Relaxed structures: BaLaO

In BaLaO, every O atom was replaced by N, S or Se. Each began in the structure of BaLaO, and the atoms and the lattice relaxed within its symmetry.

BaLaO (P4/nmm), relaxed in AM05 (VASP):
{"group": "P4/nmm", "origin": 2, "cell": {"a": 4.194, "c": 12.888}, "sites": [["Ba", "2c", 0.25, 0.25, 0.6362], ["La", "2c", 0.25, 0.25, 0.0854], ["O", "2a", 0.25, 0.75, 0]]}

BaLaO (P4/nmm), relaxed in r2SCAN+D3(BJ)-ATM (our DFT code):
{"group": "P4/nmm", "origin": 2, "cell": {"a": 4.191, "c": 13.566}, "sites": [["Ba", "2c", 0.25, 0.25, 0.6398], ["La", "2c", 0.25, 0.25, 0.0839], ["O", "2a", 0.25, 0.75, 0]]}

BaLaO (P4/nmm), relaxed in HSE12s (our DFT code):
{"group": "P4/nmm", "origin": 2, "cell": {"a": 4.21, "c": 13.619}, "sites": [["Ba", "2c", 0.25, 0.25, 0.6414], ["La", "2c", 0.25, 0.25, 0.0819], ["O", "2a", 0.25, 0.75, 0]]}

BaLaN (P4/nmm), relaxed in AM05 (VASP):
{"group": "P4/nmm", "origin": 2, "cell": {"a": 4.557, "c": 8.945}, "sites": [["Ba", "2c", 0.25, 0.25, 0.6645], ["La", "2c", 0.25, 0.25, 0.0947], ["N", "2a", 0.25, 0.75, 0]]}

BaLaN (P4/nmm), relaxed in r2SCAN+D3(BJ)-ATM (our DFT code):
{"group": "P4/nmm", "origin": 2, "cell": {"a": 4.609, "c": 8.911}, "sites": [["Ba", "2c", 0.25, 0.25, 0.6674], ["La", "2c", 0.25, 0.25, 0.0944], ["N", "2a", 0.25, 0.75, 0]]}

BaLaN (P4/nmm), relaxed in HSE06 (our DFT code):
{"group": "P4/nmm", "origin": 2, "cell": {"a": 4.62, "c": 9.333}, "sites": [["Ba", "2c", 0.25, 0.25, 0.6647], ["La", "2c", 0.25, 0.25, 0.0872], ["N", "2a", 0.25, 0.75, 0]]}

BaLaN (P4/nmm), relaxed in HSE12s (our DFT code):
{"group": "P4/nmm", "origin": 2, "cell": {"a": 4.62, "c": 9.317}, "sites": [["Ba", "2c", 0.25, 0.25, 0.665], ["La", "2c", 0.25, 0.25, 0.0872], ["N", "2a", 0.25, 0.75, 0]]}

BaLaN (P4/nmm), relaxed in BLYP (SIESTA):
{"group": "P4/nmm", "origin": 2, "cell": {"a": 4.704, "c": 9.119}, "sites": [["Ba", "2c", 0.25, 0.25, 0.6566], ["La", "2c", 0.25, 0.25, 0.0934], ["N", "2a", 0.25, 0.75, 0]]}
